Orthorhombic VMoB from first principles

VMoB was modelled from TaMoB (Cmcm) by replacing Ta by V.

Method
We optimised the atoms and lattice with plane-wave r2SCAN in VASP, keeping the symmetry. We then ran RPA@r2SCAN (VASP) on the result. For comparison we relaxed it with the machine-learned potential PET-OMat-S.

Computing times, on virtual CPUs of a shared Intel Xeon server
Method | k-points | One run
r2SCAN (VASP) | 12×11×11 | not given
r2SCAN (GPAW) | 12×11×11 | 5.1 min on 8 CPUs
RPA@r2SCAN (VASP) | n/a | not given
PET-OMat-S | n/a | under 1 s on 1 CPU
One run is the wall time to compute the 6-atom cell from scratch, at fixed geometry with those k-points, plus any analysis of its bands, orbitals and charges, which differs between methods. The RPA's time for a cell covers about twenty starts of its program, on the primitive cell and several k-meshes, which count as one run.

The RPA's numerical error is about 5 meV per atom in a crystal with a clear gap and 15 in one without, or at times three times that, so it doesn't resolve smaller differences. The density of states is a broadened average over interpolated bands, and can be 20% or more from the value at the Fermi level itself.

Structure
The crystal is orthorhombic (Cmcm). Its primitive cell in fractional coordinates:
a, b, c = 3.045, 3.09, 7.386 Å; α, β, γ = 77.92°, 90°, 90°
B 0.75 0.5334 0.9331
B 0.25 0.4666 0.0669
Mo 0.75 0.6973 0.6053
Mo 0.25 0.3027 0.3947
V 0.75 0.9171 0.1657
V 0.25 0.0829 0.8343

Stability
At 0 K, PET-OMat-S finds no imaginary vibration in a supercell of 24 atoms.

Properties
Property | r2SCAN | RPA@r2SCAN | PET-OMat-S
Formation energy (eV/atom) | −0.546 | −0.510 | −0.505
Volume per atom (Å³) | 11.33 | n/a | 11.40
Bulk modulus (GPa) | n/a | n/a | 255
Density of states at E_F (states/eV per atom) | 0.42 | n/a | n/a

It has no band gap in r2SCAN, and the states at the Fermi level are mainly V d and Mo d.